Crystal record: C7Sn (P3m1)

C7Sn was derived from Ge7Si (P3m1; itself made from Ge by substitution) by replacing Si by Sn, then replacing Ge by C.

Structure relaxed by PBEsol in a DFT program. Relaxed separately: the machine-learned potential PET-OMat-S.

Computing times, on virtual CPUs of a shared Intel Xeon (Granite Rapids) server
Method | k-points | One run
PBEsol | 16×16×4 | 36 s on 1 CPU
r2SCAN | 16×16×4 | 31 s on 1 CPU
PET-OMat-S | n/a | under 1 s on 1 CPU
One run is the wall time to compute the 8-atom cell from scratch, at fixed geometry with those k-points, plus any analysis of its bands, orbitals and charges, which differs between methods.

An atom moved by 0.9 Å as the cell relaxed, so its bonds may not be those that it was built with. The cell's proportions changed by 24% as it relaxed. A machine-learned potential finds that this structure, once disturbed, distorts and gains at least 306 meV per atom. The density of states is a broadened average over interpolated bands, and can be 20% or more from the value at the Fermi level itself. PBEsol: This metal's shear constants change too much with the k-mesh or smearing to give. The formation energy's elemental references include diamond-cubic C.

The crystal is trigonal (P3m1). Its primitive cell in POSCAR format:
C7Sn
1.0
1.3055 -2.2612 0
-2.6111 0 0
0 0 -10.5794
Sn C
1 7
Direct
0 0 0.0527
0 0 0.5904
0 0 0.4453
0 0 0.8333
0.3333 0.6667 0.6385
0.6667 0.3333 0.395
0.6667 0.3333 0.256
0.3333 0.6667 0.7889

Formation energy (eV/atom): PBEsol gives 0.894, PET-OMat-S gives 0.910
Volume per atom (Å³): PBEsol gives 7.81, PET-OMat-S gives 8.28
Density of states at E_F (states/eV per atom): PBEsol gives 0.14
Highest phonon at Γ (cm⁻¹): PBEsol gives 1209, PET-OMat-S gives 1194

It has no band gap in PBEsol, and the states at the Fermi level are mainly C p.

At 0 K, PBEsol finds it unstable against strain. In PBEsol it is unstable against its elements.